Relaxed structures: SrTe

Films of SrTe with (110) faces were cut to different thicknesses. Each has the bulk's composition, and bare surfaces. The in-plane lattice was held at the bulk's, and all atoms relaxed.

The (110) surface of SrTe (Fm-3m), 14.0 Å film, relaxed in PBEsol (GPAW):
12
Lattice="4.673 0 0 0 6.6086 0 0 0 24.6935" pbc="T T F"
Te 2.336 0 6.43
Sr 2.336 3.304 6.712
Sr 0 0 8.7
Te 0 3.304 8.875
Te 2.336 0 11.137
Sr 2.336 3.304 11.262
Sr 0 0 13.431
Te 0 3.304 13.557
Te 2.336 0 15.819
Sr 2.336 3.304 15.993
Sr 0 0 17.981
Te 0 3.304 18.264

The (110) surface of SrTe (Fm-3m), 18.7 Å film, relaxed in PBEsol (GPAW):
16
Lattice="4.673 0 0 0 6.6086 0 0 0 29.3709" pbc="T T F"
Te 2.336 0 6.432
Sr 2.336 3.304 6.702
Sr 0 0 8.709
Te 0 3.304 8.865
Te 2.336 0 11.145
Sr 2.336 3.304 11.238
Sr 0 0 13.471
Te 0 3.304 13.539
Te 2.336 0 15.832
Sr 2.336 3.304 15.9
Sr 0 0 18.133
Te 0 3.304 18.226
Te 2.336 0 20.506
Sr 2.336 3.304 20.662
Sr 0 0 22.669
Te 0 3.304 22.939
